NaLiMn2O4 (Pmm2)

The starting structure is that of LiMnO2 (Pmmn), with 1/2 of the Li replaced by Na in one ordered arrangement.

PBEsol: plane-wave DFT (VASP), gave the structure

Computing times, on virtual CPUs of a shared server
Method | k-points | One run
PBEsol (VASP) | 10×6×5 | 2.3 min on 4 CPUs
One run is the wall time to compute the 8-atom cell from scratch, at fixed geometry with those k-points, plus any analysis of its bands, orbitals and charges, which differs between methods.

PBEsol often misses the gap of magnetic compounds like this one. The formation energy's elemental references include antiferromagnetic fcc Mn. The spins were started parallel, and another order may lie lower.

{"space_group": "Pmm2 (No. 25)", "abc_angstrom": [2.829, 4.74, 6.04], "angles": [90, 90, 90], "sites": [["Li", "1d", 0.5, 0.5, 0.3703], ["O", "1c", 0.5, 0, 0.3377], ["O", "1b", 0, 0.5, 0.0935], ["O", "1c", 0.5, 0, 0.9158], ["O", "1b", 0, 0.5, 0.6572], ["Na", "1a", 0, 0, 0.6231], ["Mn", "1d", 0.5, 0.5, 0.8718], ["Mn", "1a", 0, 0, 0.1305]]}

Na has 6 O at 2.23 to 2.38 Å; Li has 6 O at 2.19 to 2.38 Å; Mn has 4 O at 1.89 to 1.95 Å.

Formation energy (eV/atom): PBEsol gives −1.782

At 0 K, PBEsol finds it unstable, with imaginary vibration at the zone centre (down to 113i cm⁻¹).